Computed properties of Al5InSbAs4P (Cm)

This crystal was modelled from InP (P63mc) by replacing 66.7% of the P by As in an ordered pattern, then replacing 50% of the P by Sb in an ordered pattern, then replacing 83.3% of the In by Al in an ordered pattern.

Method
The DFT code relaxed the cell in PBEsol, with the DFT code's soft PAW datasets, plane waves to 420 eV, Gaussian smearing of 0.02 eV. A copy was also relaxed with the machine-learned potential SevenNet-0.

Computing times, on virtual CPUs of a shared Intel Xeon (Granite Rapids) server
Method | k-points | One run
PBEsol | 4×4×3 | 2.8 min on 1 CPU
SevenNet-0 | n/a | under 1 s on 1 CPU
One run is the wall time to compute the 12-atom cell from scratch, at fixed geometry with those k-points, plus any analysis of its bands, orbitals and charges, which differs between methods.

The formation energy's elemental references include orthorhombic P.

Structure
The crystal is monoclinic, Cm (No. 8), with a = 7.043 Å, b = 12.236 Å, c = 6.719 Å, β = 90.2°. Its sites are Sb 2a (0.651, 0, 0.868); As 4b (0.173, 0.1743, 0.868), 4b (0.498, 0.1693, 0.373); P 2a (0.006, 0, 0.397); Al 2a (0.673, 0, 0.476), 4b (0.165, 0.1644, 0.501), 4b (0.490, 0.1762, 0.006); In 2a (0.017, 0, 0.016).

Stability
At 0 K, PBEsol finds no imaginary vibration at the zone centre. Its PBEsol energy of mixing from In6SbAs4P and Al6SbAs4P in the Cm structure is +8 meV/atom.

Properties
Property | Method and value
Band gap (eV) | PBEsol gives 1.04
Formation energy (eV/atom) | PBEsol gives −0.340, SevenNet-0 gives −0.410
Volume per atom (Å³) | PBEsol gives 24.12, SevenNet-0 gives 24.84
Bulk modulus (GPa) | PBEsol gives 68, SevenNet-0 gives 63

In PBEsol the gap is direct in this ordered cell; the valence edge is mainly As p and Sb p; the conduction edge is mainly Al s and As s. The tight-binding model GFN1-xTB has no result, as it failed a test of convergence.